Relaxed structures: InP3O9

Biaxial strain was applied to InP3O9 in the (001) plane. Positive strain is tensile. The atoms and the rest of the lattice relaxed, so that the only stress is the imposed one.

InP3O9 (Cc), relaxed in r2SCAN (VASP):
{"group": "Cc", "cell": {"a": 13.614, "b": 6.611, "c": 9.692, "beta": 127.5}, "sites": [["In", "4a", 0.2517, 0.2358, 0.4987], ["O", "4a", 0.0815, 0.3199, 0.7122], ["O", "4a", 0.0914, 0.4179, 0.4011], ["O", "4a", 0.1163, 0.0469, 0.2909], ["O", "4a", 0.2148, 0.1211, 0.6682], ["O", "4a", 0.2995, 0.3393, 0.3388], ["O", "4a", 0.3555, 0.4855, 0.6624], ["O", "4a", 0.3861, 0.0039, 0.1087], ["O", "4a", 0.4827, 0.4297, 0.9806], ["O", "4a", 0.4904, 0.2389, 0.3704], ["P", "4a", 0.0076, 0.4294, 0.7689], ["P", "4a", 0.107, 0.1044, 0.6701], ["P", "4a", 0.3969, 0.4164, 0.3278]]}

InP3O9 (Cc), -0.5% biaxial strain in the (001) plane, relaxed in r2SCAN (VASP):
{"group": "Cc", "cell": {"a": 13.546, "b": 6.578, "c": 9.708, "beta": 127.36}, "sites": [["In", "4a", 0.2516, 0.2346, 0.4982], ["O", "4a", 0.0837, 0.3206, 0.7145], ["O", "4a", 0.0906, 0.4168, 0.4013], ["O", "4a", 0.115, 0.0486, 0.289], ["O", "4a", 0.2153, 0.1181, 0.6677], ["O", "4a", 0.2985, 0.3403, 0.3381], ["O", "4a", 0.3557, 0.4835, 0.6632], ["O", "4a", 0.3863, 0.0059, 0.1084], ["O", "4a", 0.4821, 0.4273, 0.9807], ["O", "4a", 0.4908, 0.2403, 0.3706], ["P", "4a", 0.0079, 0.4291, 0.7694], ["P", "4a", 0.1069, 0.1039, 0.6697], ["P", "4a", 0.3967, 0.4182, 0.3278]]}

InP3O9 (Cc), -0.5% biaxial strain in the (001) plane, relaxed in PBE (Quantum ESPRESSO):
{"group": "Cc", "cell": {"a": 13.724, "b": 6.65, "c": 9.854, "beta": 127.3}, "sites": [["In", "4a", 0.2517, 0.235, 0.4989], ["O", "4a", 0.0841, 0.3208, 0.7134], ["O", "4a", 0.0912, 0.4176, 0.4001], ["O", "4a", 0.1162, 0.0501, 0.2889], ["O", "4a", 0.2142, 0.1169, 0.6649], ["O", "4a", 0.2991, 0.3372, 0.3399], ["O", "4a", 0.3546, 0.4834, 0.6647], ["O", "4a", 0.3863, 0.0061, 0.109], ["O", "4a", 0.4809, 0.427, 0.9811], ["O", "4a", 0.4918, 0.2407, 0.3714], ["P", "4a", 0.008, 0.4287, 0.7686], ["P", "4a", 0.1068, 0.1024, 0.669], ["P", "4a", 0.3965, 0.417, 0.3288]]}

InP3O9 (Cc), -1% biaxial strain in the (001) plane, relaxed in r2SCAN (VASP):
{"group": "Cc", "cell": {"a": 13.478, "b": 6.545, "c": 9.724, "beta": 127.22}, "sites": [["In", "4a", 0.2515, 0.2334, 0.4976], ["O", "4a", 0.086, 0.3213, 0.7168], ["O", "4a", 0.0899, 0.4158, 0.4015], ["O", "4a", 0.1137, 0.0502, 0.2872], ["O", "4a", 0.2158, 0.1151, 0.6672], ["O", "4a", 0.2975, 0.3414, 0.3373], ["O", "4a", 0.356, 0.4813, 0.664], ["O", "4a", 0.3866, 0.0079, 0.1081], ["O", "4a", 0.4815, 0.425, 0.9809], ["O", "4a", 0.4911, 0.2417, 0.3708], ["P", "4a", 0.0083, 0.4288, 0.7699], ["P", "4a", 0.1069, 0.1033, 0.6694], ["P", "4a", 0.3965, 0.4201, 0.3279]]}

InP3O9 (Cc), -1% biaxial strain in the (001) plane, relaxed in PBE (Quantum ESPRESSO):
{"group": "Cc", "cell": {"a": 13.655, "b": 6.617, "c": 9.87, "beta": 127.14}, "sites": [["In", "4a", 0.2516, 0.2338, 0.4985], ["O", "4a", 0.0862, 0.3214, 0.7155], ["O", "4a", 0.0905, 0.4166, 0.4004], ["O", "4a", 0.1149, 0.0517, 0.2871], ["O", "4a", 0.2146, 0.1139, 0.6644], ["O", "4a", 0.2981, 0.3383, 0.3392], ["O", "4a", 0.3549, 0.4813, 0.6655], ["O", "4a", 0.3867, 0.0078, 0.1087], ["O", "4a", 0.4803, 0.4248, 0.9813], ["O", "4a", 0.4921, 0.242, 0.3716], ["P", "4a", 0.0083, 0.4285, 0.769], ["P", "4a", 0.1067, 0.1018, 0.6686], ["P", "4a", 0.3963, 0.4188, 0.3289]]}

InP3O9 (Cc), -1.5% biaxial strain in the (001) plane, relaxed in r2SCAN (VASP):
{"group": "Cc", "cell": {"a": 13.41, "b": 6.512, "c": 9.741, "beta": 127.07}, "sites": [["In", "4a", 0.2513, 0.2321, 0.4971], ["O", "4a", 0.0882, 0.3218, 0.719], ["O", "4a", 0.0892, 0.415, 0.4018], ["O", "4a", 0.1124, 0.0519, 0.2854], ["O", "4a", 0.2162, 0.1121, 0.6666], ["O", "4a", 0.2965, 0.3424, 0.3366], ["O", "4a", 0.3563, 0.479, 0.6649], ["O", "4a", 0.387, 0.0098, 0.1079], ["O", "4a", 0.4809, 0.4228, 0.9811], ["O", "4a", 0.4915, 0.2432, 0.3709], ["P", "4a", 0.0087, 0.4285, 0.7703], ["P", "4a", 0.1069, 0.1026, 0.669], ["P", "4a", 0.3962, 0.422, 0.328]]}

InP3O9 (Cc), -1.5% biaxial strain in the (001) plane, relaxed in PBE (Quantum ESPRESSO):
{"group": "Cc", "cell": {"a": 13.586, "b": 6.583, "c": 9.886, "beta": 126.98}, "sites": [["In", "4a", 0.2485, 0.2674, 0.002], ["O", "4a", 0.0076, 0.2567, 0.1283], ["O", "4a", 0.0203, 0.0773, 0.5185], ["O", "4a", 0.1129, 0.4905, 0.3914], ["O", "4a", 0.1448, 0.0209, 0.8336], ["O", "4a", 0.2028, 0.1607, 0.1615], ["O", "4a", 0.285, 0.3892, 0.8363], ["O", "4a", 0.3864, 0.4466, 0.2146], ["O", "4a", 0.4101, 0.0842, 0.0994], ["O", "4a", 0.4117, 0.178, 0.7825], ["P", "4a", 0.104, 0.0794, 0.1711], ["P", "4a", 0.3933, 0.3989, 0.8317], ["P", "4a", 0.4913, 0.0718, 0.7305]]}

InP3O9 (Cc), -1.5% biaxial strain in the (001) plane, other dimensions held, relaxed in r2SCAN (VASP):
{"group": "Cc", "cell": {"a": 13.41, "b": 6.512, "c": 9.639, "beta": 127.09}, "sites": [["In", "4a", 0.2516, 0.2324, 0.4972], ["O", "4a", 0.0888, 0.3229, 0.7201], ["O", "4a", 0.0894, 0.4139, 0.4041], ["O", "4a", 0.1117, 0.0512, 0.2865], ["O", "4a", 0.2166, 0.1114, 0.6681], ["O", "4a", 0.2954, 0.3429, 0.3338], ["O", "4a", 0.3567, 0.4818, 0.6615], ["O", "4a", 0.3873, 0.0091, 0.1071], ["O", "4a", 0.4803, 0.4216, 0.9799], ["O", "4a", 0.4917, 0.2421, 0.3729], ["P", "4a", 0.009, 0.4295, 0.7714], ["P", "4a", 0.1068, 0.1034, 0.6695], ["P", "4a", 0.396, 0.4213, 0.3267]]}

InP3O9 (Cc), -1.5% biaxial strain in the (001) plane, other dimensions held, relaxed in PBE (Quantum ESPRESSO):
{"group": "Cc", "cell": {"a": 13.586, "b": 6.583, "c": 9.785, "beta": 127.04}, "sites": [["In", "4a", 0.2483, 0.2672, 0.002], ["O", "4a", 0.0073, 0.2576, 0.1264], ["O", "4a", 0.0208, 0.0786, 0.5196], ["O", "4a", 0.1129, 0.4906, 0.3925], ["O", "4a", 0.1445, 0.0182, 0.837], ["O", "4a", 0.2039, 0.16, 0.1641], ["O", "4a", 0.2844, 0.3896, 0.8345], ["O", "4a", 0.3871, 0.4472, 0.2137], ["O", "4a", 0.4101, 0.0854, 0.0973], ["O", "4a", 0.411, 0.177, 0.7812], ["P", "4a", 0.1041, 0.08, 0.1722], ["P", "4a", 0.3933, 0.398, 0.8312], ["P", "4a", 0.4911, 0.0709, 0.7296]]}
